Relaxed structures: LiFeS2O8

Biaxial strain was applied to LiFeS2O8 in the (100) plane. Positive strain is tensile. Indices refer to the conventional cell of the ordered crystal (C2/m). The atoms and the rest of the lattice relaxed, so that the only stress is the imposed one.

LiFeS2O8 (C2/m), -1.5% biaxial strain in the (100) plane, spin-polarized, relaxed in PBEsol (Quantum ESPRESSO):
{"group": "C2/m", "cell": {"a": 7.97, "b": 5.128, "c": 6.597, "beta": 92.82}, "sites": [["Fe", "2a", 0, 0, 0], ["Li", "2c", 0, 0, 0.5], ["O", "4i", 0.2392, 0, 0.9445], ["O", "4i", 0.2417, 0, 0.5736], ["O", "8j", 0.0448, 0.2642, 0.2254], ["S", "4i", 0.1576, 0.5, 0.2383]]}

LiFeS2O8 (C2/m), -0.75% biaxial strain in the (100) plane, spin-polarized, relaxed in PBEsol (Quantum ESPRESSO):
{"group": "C2/m", "cell": {"a": 7.952, "b": 5.167, "c": 6.647, "beta": 93.22}, "sites": [["Fe", "2a", 0, 0, 0], ["Li", "2c", 0, 0, 0.5], ["O", "4i", 0.239, 0, 0.9448], ["O", "4i", 0.2407, 0, 0.5765], ["O", "8j", 0.0452, 0.2654, 0.2229], ["S", "4i", 0.1578, 0.5, 0.2362]]}

LiFeS2O8 (C2/m), +0.75% biaxial strain in the (100) plane, spin-polarized, relaxed in PBEsol (Quantum ESPRESSO):
{"group": "C2/m", "cell": {"a": 7.93, "b": 5.246, "c": 6.747, "beta": 94.15}, "sites": [["Fe", "2a", 0, 0, 0], ["Li", "2c", 0, 0, 0.5], ["O", "4i", 0.2379, 0, 0.5826], ["O", "4i", 0.2384, 0, 0.9459], ["O", "8j", 0.0469, 0.2678, 0.2176], ["S", "4i", 0.1589, 0.5, 0.2314]]}

LiFeS2O8 (C2/m), +1.5% biaxial strain in the (100) plane, spin-polarized, relaxed in PBEsol (Quantum ESPRESSO):
{"group": "C2/m", "cell": {"a": 7.909, "b": 5.285, "c": 6.798, "beta": 94.4}, "sites": [["Fe", "2a", 0, 0, 0], ["Li", "2c", 0, 0, 0.5], ["O", "4i", 0.2376, 0, 0.585], ["O", "4i", 0.2381, 0, 0.9459], ["O", "8j", 0.0469, 0.269, 0.2155], ["S", "4i", 0.1588, 0.5, 0.2297]]}

LiFeS2O8 (C2/m), +1.5% biaxial strain in the (100) plane, other dimensions held, spin-polarized, relaxed in PBEsol (Quantum ESPRESSO):
{"group": "C2/m", "cell": {"a": 7.936, "b": 5.285, "c": 6.798, "beta": 93.66}, "sites": [["Fe", "2a", 0, 0, 0], ["Li", "2c", 0, 0, 0.5], ["O", "4i", 0.2375, 0, 0.9458], ["O", "4i", 0.2395, 0, 0.5854], ["O", "8j", 0.0468, 0.269, 0.2161], ["S", "4i", 0.1583, 0.5, 0.2302]]}
